Relaxed structures: HfTiGe

One point defect at a time was put into HfTiGe: Ge vacancy; Hf vacancy; O interstitial. The perfect cell has 24 atoms. Its lattice was held, and the atoms relaxed.

A neutral Ge vacancy in HfTiGe (P4/nmm), 24-atom cell, relaxed in r2SCAN:
{"group": "I4mm", "cell": {"a": 7.593, "c": 14.694}, "sites": [["Ge", "2a", 0, 0, 0.8693], ["Ge", "4b", 0, 0.5, 0.368], ["Ge", "8c", 0.2499, 0.2499, 0.1302], ["Hf", "2a", 0, 0, 0.1861], ["Hf", "2a", 0, 0, 0.6779], ["Hf", "4b", 0, 0.5, 0.1797], ["Hf", "8c", 0.2472, 0.2472, 0.8213], ["Ti", "8d", 0, 0.2479, 0.4988], ["Ti", "8d", 0, 0.2521, 0.0002]]}

A neutral Ge vacancy in HfTiGe (P4/nmm), 24-atom cell, relaxed in PBEsol:
{"group": "I4mm", "cell": {"a": 7.519, "c": 14.635}, "sites": [["Ge", "2a", 0, 0, 0.8692], ["Ge", "4b", 0, 0.5, 0.3682], ["Ge", "8c", 0.2498, 0.2498, 0.63], ["Hf", "2a", 0, 0, 0.1856], ["Hf", "2a", 0, 0, 0.6789], ["Hf", "4b", 0, 0.5, 0.1804], ["Hf", "8c", 0.2488, 0.2488, 0.821], ["Ti", "8d", 0, 0.2476, 0.4989], ["Ti", "8d", 0, 0.252, 0.0001]]}

A neutral Hf vacancy in HfTiGe (P4/nmm), 24-atom cell, relaxed in r2SCAN:
{"group": "I4mm", "cell": {"a": 7.593, "c": 14.694}, "sites": [["Ge", "2a", 0, 0, 0.3678], ["Ge", "2a", 0, 0, 0.8692], ["Ge", "4b", 0, 0.5, 0.3659], ["Ge", "8c", 0.2467, 0.2467, 0.1327], ["Hf", "2a", 0, 0, 0.6762], ["Hf", "4b", 0, 0.5, 0.1762], ["Hf", "8c", 0.2486, 0.2486, 0.8223], ["Ti", "8d", 0, 0.25, 0.0001], ["Ti", "8d", 0, 0.2507, 0.5007]]}

A neutral Hf vacancy in HfTiGe (P4/nmm), 24-atom cell, relaxed in PBEsol:
{"group": "I4mm", "cell": {"a": 7.519, "c": 14.635}, "sites": [["Ge", "2a", 0, 0, 0.3679], ["Ge", "2a", 0, 0, 0.8693], ["Ge", "4b", 0, 0.5, 0.3663], ["Ge", "8c", 0.2448, 0.2448, 0.1329], ["Hf", "2a", 0, 0, 0.6769], ["Hf", "4b", 0, 0.5, 0.1773], ["Hf", "8c", 0.2484, 0.2484, 0.8217], ["Ti", "8d", 0, 0.2505, 0.9994], ["Ti", "8d", 0, 0.2506, 0.5008]]}

A neutral O interstitial in HfTiGe (P4/nmm), 24-atom cell, relaxed in r2SCAN:
{"group": "I4mm", "cell": {"a": 7.593, "c": 14.694}, "sites": [["Ge", "2a", 0, 0, 0.3919], ["Ge", "2a", 0, 0, 0.8817], ["Ge", "4b", 0, 0.5, 0.3825], ["Ge", "8c", 0.246, 0.246, 0.619], ["Hf", "2a", 0, 0, 0.07], ["Hf", "2a", 0, 0, 0.5743], ["Hf", "4b", 0, 0.5, 0.0725], ["Hf", "8c", 0.2493, 0.2493, 0.4288], ["O", "2a", 0, 0, 0.214], ["Ti", "8d", 0, 0.2473, 0.7517], ["Ti", "8d", 0, 0.2557, 0.2526]]}

A neutral O interstitial in HfTiGe (P4/nmm), 24-atom cell, relaxed in PBEsol:
{"group": "I4mm", "cell": {"a": 7.519, "c": 14.635}, "sites": [["Ge", "2a", 0, 0, 0.3907], ["Ge", "2a", 0, 0, 0.8822], ["Ge", "4b", 0, 0.5, 0.3823], ["Ge", "8c", 0.2462, 0.2462, 0.6193], ["Hf", "2a", 0, 0, 0.07], ["Hf", "2a", 0, 0, 0.5733], ["Hf", "4b", 0, 0.5, 0.0718], ["Hf", "8c", 0.2492, 0.2492, 0.4295], ["O", "2a", 0, 0, 0.2146], ["Ti", "8d", 0, 0.2467, 0.7517], ["Ti", "8d", 0, 0.2566, 0.2522]]}
